Relaxed structures: Bi6O8S

The amount of Ge in Bi6O8S was varied, by putting it in place of one Bi atom in cells of 30 and 15 atoms. In each cell the atoms and the lattice relaxed.

Bi6O8S (R-3), relaxed in r2SCAN:
{"group": "R-3", "cell": {"a": 6.885, "c": 20.487}, "sites": [["Bi", "18f", 0.0004, 0.6801, 0.428], ["O", "6c", 0, 0, 0.404], ["O", "18f", 0.0249, 0.2805, 0.1335], ["S", "3a", 0, 0, 0]]}

Bi6O8S (R-3), relaxed in HSE06:
{"group": "R-3", "cell": {"a": 6.963, "c": 20.693}, "sites": [["Bi", "18f", 0.009, 0.6858, 0.5701], ["O", "6c", 0, 0, 0.4128], ["O", "18f", 0.0214, 0.7473, 0.1347], ["S", "3a", 0, 0, 0]]}

Ge substituting for Bi in Bi6O8S (R-3), 8.33% Ge, relaxed in PBEsol:
30
Lattice="3.3913 -5.8751 -0.2655 3.5016 5.9387 0.217 -3.5587 -1.4509 12.9567" pbc="T T T"
O 3.382 -1.523 0.988
Bi 4.46 -3.426 1.57
Bi 1.251 -1.681 1.7
Bi 4.513 0.3 1.693
O 2.463 -3.813 2.31
O 1.827 0.267 2.474
O 2.437 4.61 2.633
O 1.308 -1.926 3.877
O 4.235 0.284 3.901
O 1.279 2.537 4.028
Bi 2.503 -3.59 4.601
Bi 2.23 0.042 4.686
Bi 2.118 4.36 4.885
O 3.425 -1.753 5.621
S -0.038 -3.708 6.341
O -0.174 0.153 7.547
Bi 1.203 -5.755 8.078
Bi 0.98 -1.805 8.108
Bi 1.081 2.097 8.337
O 1.734 -3.829 8.877
O -0.986 -2.22 8.872
O 2.284 0.759 9.665
O 0.417 3.035 10.295
O 1.025 -1.611 10.479
O -1.603 -0.09 10.462
Bi -1.279 -2.076 11.041
Ge 1.761 -0.11 11.137
Bi -1.142 1.953 11.282
O 0.596 0.797 12.114
S -0.251 -6.816 12.415

Ge substituting for Bi in Bi6O8S (R-3), 8.33% Ge, relaxed in r2SCAN:
30
Lattice="3.4525 -5.918 -0.2423 3.5573 5.9824 0.0958 -3.7996 -1.6294 13.283" pbc="T T T"
O 3.432 -1.537 1.221
Bi 4.475 -3.489 1.601
Bi 4.666 0.297 1.669
Bi 1.288 -1.629 1.762
O 2.543 -3.928 2.397
O 1.757 0.308 2.529
O 2.558 4.739 2.62
O 4.28 0.268 3.838
O 1.456 -1.927 3.893
O 1.307 2.666 3.995
Bi 2.609 -3.539 4.678
Bi 2.338 0.059 4.704
Bi 2.143 4.44 4.836
O 3.549 -1.687 5.583
S 0.06 -3.735 6.382
O -0.392 0.021 7.931
Bi 1.019 -5.93 8.317
Bi 0.811 -2.018 8.381
Bi 1.004 1.813 8.427
O -1.198 -2.438 9.062
O 1.318 -4.028 9.2
O 2.102 0.566 9.914
O 0.216 2.75 10.354
O 0.805 -1.792 10.74
O -1.829 -0.297 10.654
Bi -1.51 -2.294 11.182
Ge 1.557 -0.3 11.363
Bi -1.322 1.758 11.47
O 0.397 0.61 12.311
S -0.47 -7.039 12.701

Ge substituting for Bi in Bi6O8S (R-3), 8.33% Ge, relaxed in HSE06:
30
Lattice="3.5119 -5.9762 -0.2638 3.5871 6.0258 0.0524 -3.9632 -1.6604 13.4049" pbc="T T T"
O 3.466 -1.527 1.301
Bi 4.449 -3.508 1.607
Bi 4.778 0.276 1.66
Bi 1.33 -1.522 1.796
O 2.567 -3.977 2.429
O 1.78 0.387 2.553
O 2.612 4.805 2.632
O 4.353 0.232 3.806
O 1.565 -1.879 3.892
O 1.244 2.781 3.994
Bi 2.681 -3.483 4.685
Bi 2.439 0.083 4.722
Bi 2.138 4.509 4.826
O 3.627 -1.642 5.583
S 0.087 -3.76 6.378
O -0.533 -0.013 8.029
Bi 0.943 -5.971 8.328
Bi 0.669 -2.119 8.46
Bi 0.909 1.692 8.496
O -1.326 -2.548 9.122
O 1.201 -4.104 9.254
O 1.95 0.457 9.962
O 0.114 2.643 10.393
O -1.978 -0.338 10.677
O 0.655 -1.881 10.822
Bi -1.648 -2.32 11.208
Ge 1.417 -0.39 11.424
Bi -1.42 1.69 11.518
O 0.243 0.512 12.353
S -0.6 -7.115 12.774

Ge substituting for Bi in Bi6O8S (R-3), 16.7% Ge, relaxed in PBEsol (doubtful):
15
Lattice="3.3755 -5.9936 -0.8342 3.5135 6.075 0.3835 -3.8349 2.6347 7.0046" pbc="T T T"
O 3.152 -1.516 0.484
Bi 1.165 -1.71 1.381
Bi 4.148 0.473 1.646
O 2.227 -3.771 1.888
Bi 0.944 2.66 2
O 1.983 0.259 2.295
O 1.765 4.56 3.375
O 1.251 -1.887 3.515
O 1.117 2.163 4.325
Bi 2.17 -0.068 4.516
O 0.646 6.858 4.679
Bi -1.316 2.219 5.006
Ge 1.655 3.768 4.983
O 0.215 4.227 5.92
S -0.203 -2.582 6.033
